Relaxed structures: AgGaSe2

In AgGaSe2, every Ga atom was replaced by Al, Sc or In. Each began in the structure of AgGaSe2, and the atoms and the lattice relaxed within its symmetry.

AgAlSe2 (Ama2), relaxed in r2SCAN (VASP):
{"group": "Ama2", "cell": {"a": 8.336, "b": 8.452, "c": 11.27}, "sites": [["Ag", "4a", 0, 0, 0.0089], ["Ag", "4b", 0.25, 0.2406, 0.2564], ["Al", "4a", 0, 0, 0.5134], ["Al", "4b", 0.25, 0.2154, 0.7555], ["Se", "4b", 0.25, 0.0019, 0.8782], ["Se", "4b", 0.25, 0.4701, 0.884], ["Se", "8c", 0.0191, 0.2353, 0.6282]]}

AgAlSe2 (Ama2), relaxed in PBEsol (VASP):
{"group": "Ama2", "cell": {"a": 8.281, "b": 8.324, "c": 11.303}, "sites": [["Ag", "4a", 0, 0, 0.0077], ["Ag", "4b", 0.25, 0.2421, 0.7583], ["Al", "4a", 0, 0, 0.4989], ["Al", "4b", 0.25, 0.218, 0.2573], ["Se", "4b", 0.25, 0.4753, 0.1296], ["Se", "4b", 0.25, 0.4996, 0.6344], ["Se", "8c", 0.0157, 0.2407, 0.3839]]}

AgScSe2 (Ama2), relaxed in PBEsol (VASP):
{"group": "Ama2", "cell": {"a": 8.585, "b": 8.13, "c": 12.167}, "sites": [["Ag", "4a", 0, 0, 0.0023], ["Ag", "4b", 0.25, 0.2981, 0.2479], ["Sc", "4a", 0, 0, 0.5075], ["Sc", "4b", 0.25, 0.2542, 0.755], ["Se", "4b", 0.25, 0.02, 0.3822], ["Se", "4b", 0.25, 0.0281, 0.8893], ["Se", "8c", 0.0036, 0.2463, 0.6343]]}

AgInSe2 (Ama2), relaxed in PBEsol (VASP):
{"group": "Ama2", "cell": {"a": 8.563, "b": 8.529, "c": 12.01}, "sites": [["Ag", "4a", 0, 0, 0.0001], ["Ag", "4b", 0.25, 0.2604, 0.2523], ["In", "4a", 0, 0, 0.5145], ["In", "4b", 0.25, 0.2249, 0.7585], ["Se", "4b", 0.25, 0.4922, 0.3872], ["Se", "4b", 0.25, 0.4979, 0.8779], ["Se", "8c", 0.0021, 0.2568, 0.6312]]}

AgAlSe2 (Ama2), held on the lattice of AgGaSe2, relaxed in r2SCAN (VASP):
{"group": "Ama2", "cell": {"a": 8.36, "b": 8.448, "c": 11.398}, "sites": [["Ag", "4a", 0, 0, 0.0059], ["Ag", "4b", 0.25, 0.2425, 0.7571], ["Al", "4a", 0, 0, 0.4993], ["Al", "4b", 0.25, 0.2162, 0.2582], ["Se", "4b", 0.25, 0.0034, 0.1355], ["Se", "4b", 0.25, 0.4711, 0.1283], ["Se", "8c", 0.0192, 0.2358, 0.3849]]}

AgAlSe2 (Ama2), held on the lattice of AgGaSe2, relaxed in PBEsol (VASP):
{"group": "Ama2", "cell": {"a": 8.29, "b": 8.321, "c": 11.413}, "sites": [["Ag", "4a", 0, 0, 0.0083], ["Ag", "4b", 0.25, 0.244, 0.7582], ["Al", "4a", 0, 0, 0.4986], ["Al", "4b", 0.25, 0.2187, 0.2576], ["Se", "4b", 0.25, 0.0011, 0.1345], ["Se", "4b", 0.25, 0.4763, 0.1291], ["Se", "8c", 0.0157, 0.2409, 0.3838]]}
